Relaxed structures: TaAu5

In TaAu5, one Ta atom in 6 was replaced by Zr, Mo or Hf. All runs used one cell of 36 atoms, in which the atoms and the lattice relaxed.

TaAu5 (Amm2), relaxed in r2SCAN:
{"group": "Amm2", "cell": {"a": 4.819, "b": 2.844, "c": 15.286}, "sites": [["Au", "2a", 0, 0, 0.3368], ["Au", "2a", 0, 0, 0.6628], ["Au", "2b", 0.5, 0, 0.1034], ["Au", "2b", 0.5, 0, 0.4401], ["Au", "2b", 0.5, 0, 0.77], ["Ta", "2a", 0, 0, 0.0004]]}

TaAu5 (Amm2), relaxed in HSE06:
{"group": "Amm2", "cell": {"a": 4.82, "b": 2.839, "c": 15.289}, "sites": [["Au", "2a", 0, 0, 0.3365], ["Au", "2a", 0, 0, 0.6629], ["Au", "2b", 0.5, 0, 0.1035], ["Au", "2b", 0.5, 0, 0.44], ["Au", "2b", 0.5, 0, 0.7706], ["Ta", "2a", 0, 0, 0.0001]]}

TaAu5 (Amm2), relaxed in HISS:
{"group": "Amm2", "cell": {"a": 4.813, "b": 2.834, "c": 15.26}, "sites": [["Au", "2a", 0, 0, 0.3365], ["Au", "2a", 0, 0, 0.6631], ["Au", "2b", 0.5, 0, 0.1034], ["Au", "2b", 0.5, 0, 0.4399], ["Au", "2b", 0.5, 0, 0.7706], ["Ta", "2a", 0, 0, 0.0001]]}

Zr substituting for Ta in TaAu5 (Amm2), 1 in 6, relaxed in r2SCAN:
{"group": "Imm2", "cell": {"a": 8.604, "b": 9.662, "c": 15.229}, "sites": [["Au", "2a", 0, 0, 0.3364], ["Au", "2a", 0, 0, 0.6619], ["Au", "2b", 0, 0.5, 0.3344], ["Au", "2b", 0, 0.5, 0.6655], ["Au", "4c", 0.166, 0.5, 0.8365], ["Au", "4c", 0.1678, 0, 0.1637], ["Au", "4c", 0.1679, 0.5, 0.1618], ["Au", "4c", 0.1689, 0, 0.8362], ["Au", "4d", 0, 0.2471, 0.771], ["Au", "4d", 0, 0.2481, 0.4395], ["Au", "4d", 0, 0.253, 0.1051], ["Au", "8e", 0.1668, 0.2514, 0.6034], ["Au", "8e", 0.167, 0.2501, 0.2703], ["Au", "8e", 0.1686, 0.2518, 0.9398], ["Ta", "2b", 0, 0.5, 0.9998], ["Ta", "4c", 0.155, 0.5, 0.5004], ["Ta", "4c", 0.167, 0, 0.5005], ["Zr", "2a", 0, 0, 0]]}

Zr substituting for Ta in TaAu5 (Amm2), 1 in 6, relaxed in PBEsol:
{"group": "Imm2", "cell": {"a": 8.543, "b": 9.567, "c": 15.075}, "sites": [["Au", "2a", 0, 0, 0.3354], ["Au", "2a", 0, 0, 0.6626], ["Au", "2b", 0, 0.5, 0.3341], ["Au", "2b", 0, 0.5, 0.6654], ["Au", "4c", 0.1661, 0.5, 0.8357], ["Au", "4c", 0.1676, 0.5, 0.1625], ["Au", "4c", 0.1676, 0, 0.1644], ["Au", "4c", 0.1686, 0, 0.835], ["Au", "4d", 0, 0.2478, 0.7714], ["Au", "4d", 0, 0.2482, 0.4394], ["Au", "4d", 0, 0.2525, 0.1053], ["Au", "8e", 0.1669, 0.2513, 0.6037], ["Au", "8e", 0.167, 0.2502, 0.2708], ["Au", "8e", 0.1683, 0.2516, 0.9396], ["Ta", "2b", 0, 0.5, 0.9997], ["Ta", "4c", 0.1568, 0.5, 0.5], ["Ta", "4c", 0.167, 0, 0.5003], ["Zr", "2a", 0, 0, 0.9997]]}

Zr substituting for Ta in TaAu5 (Amm2), 1 in 6, relaxed in HSE06:
{"group": "Imm2", "cell": {"a": 8.596, "b": 9.661, "c": 15.225}, "sites": [["Au", "2a", 0, 0, 0.336], ["Au", "2a", 0, 0, 0.6624], ["Au", "2b", 0, 0.5, 0.3338], ["Au", "2b", 0, 0.5, 0.6656], ["Au", "4c", 0.1663, 0.5, 0.8361], ["Au", "4c", 0.1677, 0, 0.1638], ["Au", "4c", 0.1678, 0.5, 0.1618], ["Au", "4c", 0.1688, 0, 0.8359], ["Au", "4d", 0, 0.2476, 0.7717], ["Au", "4d", 0, 0.248, 0.4393], ["Au", "4d", 0, 0.2526, 0.1052], ["Au", "8e", 0.1665, 0.2513, 0.6035], ["Au", "8e", 0.1671, 0.2502, 0.2708], ["Au", "8e", 0.1685, 0.2518, 0.9399], ["Ta", "2b", 0, 0.5, 0.9991], ["Ta", "4c", 0.1536, 0.5, 0.4999], ["Ta", "4c", 0.1676, 0, 0.5002], ["Zr", "2a", 0, 0, 0.9996]]}

Zr substituting for Ta in TaAu5 (Amm2), 1 in 6, relaxed in HISS:
{"group": "Imm2", "cell": {"a": 8.581, "b": 9.645, "c": 15.206}, "sites": [["Au", "2a", 0, 0, 0.336], ["Au", "2a", 0, 0, 0.6628], ["Au", "2b", 0, 0.5, 0.3335], ["Au", "2b", 0, 0.5, 0.6659], ["Au", "4c", 0.1664, 0.5, 0.8362], ["Au", "4c", 0.1678, 0, 0.1638], ["Au", "4c", 0.1678, 0.5, 0.1619], ["Au", "4c", 0.1689, 0, 0.8361], ["Au", "4d", 0, 0.2477, 0.7718], ["Au", "4d", 0, 0.248, 0.4391], ["Au", "4d", 0, 0.2528, 0.1051], ["Au", "8e", 0.1665, 0.2513, 0.6034], ["Au", "8e", 0.1671, 0.2501, 0.2709], ["Au", "8e", 0.1685, 0.2518, 0.9399], ["Ta", "2b", 0, 0.5, 0.9989], ["Ta", "4c", 0.1526, 0.5, 0.4999], ["Ta", "4c", 0.1672, 0, 0.5003], ["Zr", "2a", 0, 0, 0.9994]]}

Mo substituting for Ta in TaAu5 (Amm2), 1 in 6, relaxed in r2SCAN:
{"group": "Imm2", "cell": {"a": 8.479, "b": 9.625, "c": 15.353}, "sites": [["Au", "2a", 0, 0, 0.3375], ["Au", "2a", 0, 0, 0.6624], ["Au", "2b", 0, 0.5, 0.34], ["Au", "2b", 0, 0.5, 0.6589], ["Au", "4c", 0.1659, 0, 0.164], ["Au", "4c", 0.1659, 0, 0.836], ["Au", "4c", 0.1665, 0.5, 0.8362], ["Au", "4c", 0.1666, 0.5, 0.1636], ["Au", "4d", 0, 0.251, 0.769], ["Au", "4d", 0, 0.2511, 0.103], ["Au", "4d", 0, 0.252, 0.4414], ["Au", "8e", 0.1659, 0.2512, 0.9394], ["Au", "8e", 0.1664, 0.2503, 0.2704], ["Au", "8e", 0.1679, 0.2499, 0.6033], ["Mo", "2a", 0, 0, 0.0012], ["Ta", "2b", 0, 0.5, 0.0011], ["Ta", "4c", 0.1653, 0, 0.5003], ["Ta", "4c", 0.1793, 0.5, 0.5004]]}

Mo substituting for Ta in TaAu5 (Amm2), 1 in 6, relaxed in PBEsol:
{"group": "Imm2", "cell": {"a": 8.428, "b": 9.533, "c": 15.18}, "sites": [["Au", "2a", 0, 0, 0.3365], ["Au", "2a", 0, 0, 0.6631], ["Au", "2b", 0, 0.5, 0.3384], ["Au", "2b", 0, 0.5, 0.6602], ["Au", "4c", 0.1658, 0, 0.8354], ["Au", "4c", 0.1658, 0, 0.1642], ["Au", "4c", 0.1665, 0.5, 0.8353], ["Au", "4c", 0.1665, 0.5, 0.164], ["Au", "4d", 0, 0.2507, 0.1033], ["Au", "4d", 0, 0.2509, 0.7697], ["Au", "4d", 0, 0.252, 0.441], ["Au", "8e", 0.1658, 0.2509, 0.9393], ["Au", "8e", 0.1663, 0.2503, 0.2708], ["Au", "8e", 0.1676, 0.2498, 0.6038], ["Mo", "2a", 0, 0, 0.0009], ["Ta", "2b", 0, 0.5, 0.0008], ["Ta", "4c", 0.1655, 0, 0.5], ["Ta", "4c", 0.1779, 0.5, 0.5002]]}

Mo substituting for Ta in TaAu5 (Amm2), 1 in 6, relaxed in HSE06:
{"group": "Imm2", "cell": {"a": 8.453, "b": 9.626, "c": 15.375}, "sites": [["Au", "2a", 0, 0, 0.3374], ["Au", "2a", 0, 0, 0.6624], ["Au", "2b", 0, 0.5, 0.3415], ["Au", "2b", 0, 0.5, 0.6577], ["Au", "4c", 0.1653, 0, 0.8354], ["Au", "4c", 0.1654, 0, 0.1647], ["Au", "4c", 0.1664, 0.5, 0.1641], ["Au", "4c", 0.1664, 0.5, 0.8358], ["Au", "4d", 0, 0.251, 0.1027], ["Au", "4d", 0, 0.2512, 0.769], ["Au", "4d", 0, 0.2523, 0.4419], ["Au", "8e", 0.1657, 0.2516, 0.9389], ["Au", "8e", 0.1662, 0.2505, 0.2709], ["Au", "8e", 0.1682, 0.2499, 0.6033], ["Mo", "2a", 0, 0, 0.0011], ["Ta", "2b", 0, 0.5, 0.0013], ["Ta", "4c", 0.1639, 0, 0.5001], ["Ta", "4c", 0.1867, 0.5, 0.5002]]}

Mo substituting for Ta in TaAu5 (Amm2), 1 in 6, relaxed in HISS:
{"group": "Imm2", "cell": {"a": 8.458, "b": 9.614, "c": 15.316}, "sites": [["Au", "2a", 0, 0, 0.3377], ["Au", "2a", 0, 0, 0.662], ["Au", "2b", 0, 0.5, 0.3432], ["Au", "2b", 0, 0.5, 0.6557], ["Au", "4c", 0.165, 0, 0.8346], ["Au", "4c", 0.1652, 0, 0.165], ["Au", "4c", 0.1663, 0.5, 0.8355], ["Au", "4c", 0.1663, 0.5, 0.1648], ["Au", "4d", 0, 0.2512, 0.1028], ["Au", "4d", 0, 0.2518, 0.7689], ["Au", "4d", 0, 0.2525, 0.4425], ["Au", "8e", 0.1658, 0.252, 0.9385], ["Au", "8e", 0.166, 0.2505, 0.2712], ["Au", "8e", 0.1687, 0.2496, 0.6034], ["Mo", "2a", 0, 0, 0.0008], ["Ta", "2b", 0, 0.5, 0.0017], ["Ta", "4c", 0.164, 0, 0.5001], ["Ta", "4c", 0.1924, 0.5, 0.4999]]}

Hf substituting for Ta in TaAu5 (Amm2), 1 in 6, relaxed in r2SCAN:
{"group": "Imm2", "cell": {"a": 8.609, "b": 9.657, "c": 15.208}, "sites": [["Au", "2a", 0, 0, 0.3358], ["Au", "2a", 0, 0, 0.6625], ["Au", "2b", 0, 0.5, 0.3342], ["Au", "2b", 0, 0.5, 0.666], ["Au", "4c", 0.1661, 0.5, 0.8366], ["Au", "4c", 0.1674, 0, 0.1624], ["Au", "4c", 0.1675, 0.5, 0.1617], ["Au", "4c", 0.1683, 0, 0.8371], ["Au", "4d", 0, 0.2473, 0.7713], ["Au", "4d", 0, 0.2478, 0.4392], ["Au", "4d", 0, 0.2514, 0.1045], ["Au", "8e", 0.1662, 0.251, 0.6036], ["Au", "8e", 0.167, 0.2501, 0.2702], ["Au", "8e", 0.1683, 0.2509, 0.9403], ["Hf", "2a", 0, 0, 0.9995], ["Ta", "2b", 0, 0.5, 0.9997], ["Ta", "4c", 0.1544, 0.5, 0.5006], ["Ta", "4c", 0.1667, 0, 0.5004]]}

Hf substituting for Ta in TaAu5 (Amm2), 1 in 6, relaxed in PBEsol:
{"group": "Imm2", "cell": {"a": 8.547, "b": 9.564, "c": 15.057}, "sites": [["Au", "2a", 0, 0, 0.3351], ["Au", "2a", 0, 0, 0.663], ["Au", "2b", 0, 0.5, 0.3338], ["Au", "2b", 0, 0.5, 0.6658], ["Au", "4c", 0.1662, 0.5, 0.8358], ["Au", "4c", 0.1673, 0, 0.1634], ["Au", "4c", 0.1673, 0.5, 0.1625], ["Au", "4c", 0.1681, 0, 0.8356], ["Au", "4d", 0, 0.2481, 0.4392], ["Au", "4d", 0, 0.2481, 0.7716], ["Au", "4d", 0, 0.2513, 0.1049], ["Au", "8e", 0.1664, 0.2509, 0.6038], ["Au", "8e", 0.167, 0.2501, 0.2708], ["Au", "8e", 0.1682, 0.2508, 0.9399], ["Hf", "2a", 0, 0, 0.9993], ["Ta", "2b", 0, 0.5, 0.9997], ["Ta", "4c", 0.1562, 0.5, 0.5002], ["Ta", "4c", 0.167, 0, 0.5002]]}

Hf substituting for Ta in TaAu5 (Amm2), 1 in 6, relaxed in HSE06:
{"group": "Imm2", "cell": {"a": 8.603, "b": 9.658, "c": 15.208}, "sites": [["Au", "2a", 0, 0, 0.3356], ["Au", "2a", 0, 0, 0.6627], ["Au", "2b", 0, 0.5, 0.3335], ["Au", "2b", 0, 0.5, 0.6661], ["Au", "4c", 0.1664, 0.5, 0.8361], ["Au", "4c", 0.1674, 0, 0.1627], ["Au", "4c", 0.1675, 0.5, 0.1617], ["Au", "4c", 0.1684, 0, 0.8366], ["Au", "4d", 0, 0.2477, 0.7719], ["Au", "4d", 0, 0.2478, 0.4391], ["Au", "4d", 0, 0.2514, 0.1049], ["Au", "8e", 0.1661, 0.2509, 0.6037], ["Au", "8e", 0.1671, 0.2501, 0.2708], ["Au", "8e", 0.1684, 0.2511, 0.9403], ["Hf", "2a", 0, 0, 0.9991], ["Ta", "2b", 0, 0.5, 0.999], ["Ta", "4c", 0.1527, 0.5, 0.5002], ["Ta", "4c", 0.1675, 0, 0.5001]]}

Hf substituting for Ta in TaAu5 (Amm2), 1 in 6, relaxed in HISS:
{"group": "Imm2", "cell": {"a": 8.584, "b": 9.642, "c": 15.192}, "sites": [["Au", "2a", 0, 0, 0.3356], ["Au", "2a", 0, 0, 0.6632], ["Au", "2b", 0, 0.5, 0.3334], ["Au", "2b", 0, 0.5, 0.6663], ["Au", "4c", 0.1664, 0.5, 0.8362], ["Au", "4c", 0.1674, 0, 0.1628], ["Au", "4c", 0.1675, 0.5, 0.1618], ["Au", "4c", 0.1684, 0, 0.8367], ["Au", "4d", 0, 0.2478, 0.4389], ["Au", "4d", 0, 0.2479, 0.7719], ["Au", "4d", 0, 0.2515, 0.1047], ["Au", "8e", 0.1661, 0.2509, 0.6036], ["Au", "8e", 0.1671, 0.2501, 0.2708], ["Au", "8e", 0.1684, 0.2511, 0.9402], ["Hf", "2a", 0, 0, 0.9989], ["Ta", "2b", 0, 0.5, 0.9988], ["Ta", "4c", 0.1518, 0.5, 0.5002], ["Ta", "4c", 0.1671, 0, 0.5003]]}
